Relaxed structures: CmCl3

Films of CmCl3 with (10-10) faces were cut to different thicknesses. Each has the bulk's composition, and bare surfaces. The in-plane lattice was held at the bulk's, and all atoms relaxed.

The (10-10) surface of CmCl3 (P63/m), 6.4 Å film, spin-polarized, relaxed in PBEsol:
8
Lattice="7.3386 0 0 0 4.119 0 0 0 18.2583" pbc="T T F"
Cl 2.835 1.03 6.504
Cl 5.624 1.03 7.86
Cm 3.631 3.089 8.164
Cl 0.825 3.089 8.321
Cl 2.844 1.03 9.938
Cm 0.038 1.03 10.094
Cl 5.384 3.089 10.398
Cl 0.835 3.089 11.755

The (10-10) surface of CmCl3 (P63/m), 6.4 Å film, spin-polarized, relaxed in r2SCAN:
8
Lattice="7.4529 0 0 0 4.193 0 0 0 18.2583" pbc="T T F"
Cl 2.884 1.048 6.469
Cl 5.715 1.048 7.845
Cm 3.688 3.145 8.144
Cl 0.841 3.145 8.322
Cl 2.885 1.048 9.936
Cm 0.039 1.048 10.114
Cl 5.465 3.145 10.413
Cl 0.843 3.145 11.789

The (10-10) surface of CmCl3 (P63/m), 12.7 Å film, spin-polarized, relaxed in PBEsol:
16
Lattice="7.3386 0 0 0 4.119 0 0 0 24.6137" pbc="T T F"
Cl 2.848 1.03 6.503
Cl 5.662 1.03 7.862
Cm 3.667 3.089 8.15
Cl 0.853 3.089 8.409
Cl 2.901 1.03 9.92
Cm 0.035 1.03 10.177
Cl 5.453 3.089 10.377
Cl 1.127 3.089 11.768
Cl 6.211 1.03 12.846
Cl 1.885 1.03 14.237
Cm 7.304 3.089 14.437
Cl 4.438 3.089 14.693
Cl 6.485 1.03 16.205
Cm 3.672 1.03 16.464
Cl 1.676 3.089 16.752
Cl 4.49 3.089 18.11

The (10-10) surface of CmCl3 (P63/m), 12.7 Å film, spin-polarized, relaxed in r2SCAN:
16
Lattice="7.4529 0 0 0 4.193 0 0 0 24.6137" pbc="T T F"
Cl 2.899 1.048 6.423
Cl 5.755 1.048 7.796
Cm 3.727 3.145 8.085
Cl 0.877 3.145 8.36
Cl 2.955 1.048 9.878
Cm 0.04 1.048 10.145
Cl 5.549 3.145 10.343
Cl 1.141 3.145 11.756
Cl 6.312 1.048 12.858
Cl 1.904 1.048 14.271
Cm 7.412 3.145 14.469
Cl 4.498 3.145 14.736
Cl 6.576 1.048 16.254
Cm 3.726 1.048 16.529
Cl 1.697 3.145 16.817
Cl 4.554 3.145 18.191

The (10-10) surface of CmCl3 (P63/m), 19.1 Å film, spin-polarized, relaxed in PBEsol:
24
Lattice="7.3386 0 0 0 4.119 0 0 0 30.9692" pbc="T T F"
Cl 2.84 1.03 6.502
Cl 5.652 1.03 7.863
Cm 3.658 3.089 8.149
Cl 0.845 3.089 8.406
Cl 2.895 1.03 9.919
Cm 0.026 1.03 10.176
Cl 5.445 3.089 10.38
Cl 1.127 3.089 11.761
Cl 6.212 1.03 12.851
Cl 1.924 1.03 14.233
Cm 7.337 3.089 14.425
Cl 4.465 3.089 14.78
Cl 6.543 1.03 16.189
Cm 3.671 1.03 16.544
Cl 1.745 3.089 16.736
Cl 4.796 3.089 18.118
Cl 2.542 1.03 19.208
Cl 5.563 1.03 20.589
Cm 3.643 3.089 20.794
Cl 0.774 3.089 21.05
Cl 2.825 1.03 22.563
Cm 0.011 1.03 22.821
Cl 5.356 3.089 23.107
Cl 0.83 3.089 24.467

The (10-10) surface of CmCl3 (P63/m), 19.1 Å film, spin-polarized, relaxed in r2SCAN:
24
Lattice="7.4529 0 0 0 4.193 0 0 0 30.9692" pbc="T T F"
Cl 2.896 1.048 6.372
Cl 5.752 1.048 7.747
Cm 3.724 3.145 8.035
Cl 0.873 3.145 8.309
Cl 2.954 1.048 9.824
Cm 0.037 1.048 10.096
Cl 5.545 3.145 10.298
Cl 1.148 3.145 11.703
Cl 6.318 1.048 12.815
Cl 1.947 1.048 14.217
Cm 7.45 3.145 14.409
Cl 4.533 3.145 14.778
Cl 6.646 1.048 16.191
Cm 3.729 1.048 16.56
Cl 1.779 3.145 16.752
Cl 4.862 3.145 18.154
Cl 2.578 1.048 19.267
Cl 5.634 1.048 20.671
Cm 3.689 3.145 20.873
Cl 0.773 3.145 21.145
Cl 2.854 1.048 22.66
Cm 0.003 1.048 22.935
Cl 5.427 3.145 23.222
Cl 0.831 3.145 24.597
